Computed properties of Hf3Ta5N8 (Amm2)

This crystal was built from NbN (P63/mmc) by replacing 62.5% of the Nb by Ta in an ordered pattern, then replacing Nb by Hf.

Our DFT code relaxed the cell in r2SCAN, with our DFT code's soft PAW datasets, plane waves to 500 eV, Gaussian smearing of 0.1 eV. A copy was also relaxed with the hybrid HSE06 (our DFT code) and PBEsol (our DFT code).

Computing times, on virtual CPUs of a shared AMD EPYC server
Method | k-points | One run
r2SCAN (our DFT code) | 6×6×6 | 3.1 min on 1 CPU
PBEsol (our DFT code) | 6×6×6 | 2 min on 1 CPU
TM (VASP) | 6×6×6 | not given
r2SCAN+SOC (our DFT code) | 6×6×6 | 2.3 min on 4 CPUs
HSE06 (our DFT code) | 6×6×6 | 2 min on 8 CPUs
One run is the wall time to compute the 16-atom cell from scratch, at fixed geometry with those k-points, plus any analysis of its bands, orbitals and charges, which differs between methods.

HSE06 tends to make a metal's bands too wide and its moments too large, so a GGA is often nearer to measurement. The density of states is a broadened average over interpolated bands, and can be 20% or more from the value at the Fermi level itself.

{"space_group": "Amm2 (No. 38)", "abc_angstrom": [5.549, 6.033, 10.452], "angles": [90, 90, 90], "sites": [["N", "8f", 0.247, 0.2466, 0.2491], ["N", "4c", 0.2467, 0, 0.0022], ["N", "4c", 0.2491, 0, 0.4999], ["Hf", "2b", 0.5, 0, 0.833], ["Ta", "4e", 0.5, 0.2498, 0.0832], ["Hf", "2b", 0.5, 0, 0.3332], ["Ta", "4d", 0, 0.2501, 0.4171], ["Ta", "2a", 0, 0, 0.1661], ["Hf", "2a", 0, 0, 0.6664]]}

Property | Method and value
Formation energy (eV/atom) | r2SCAN gives −1.442, HSE06 gives −1.360, PBEsol gives −1.452
Volume per atom (Å³) | r2SCAN gives 10.93, HSE06 gives 10.85, PBEsol gives 10.76
Bulk modulus (GPa) | r2SCAN gives 323, PBEsol gives 328
Density of states within 0.4 eV of E_F (states/eV per atom) | r2SCAN gives 0.32, HSE06 gives 0.26, PBEsol gives 0.32
Shear modulus (GPa) | r2SCAN gives 196, PBEsol gives 194
Debye temperature from elasticity (K) | r2SCAN gives 543, PBEsol gives 540

It has no band gap in r2SCAN, and the states at the Fermi level are mainly Ta d and Hf d. It has none in HSE06 either.

At 0 K, PBEsol finds no imaginary vibration at the zone centre.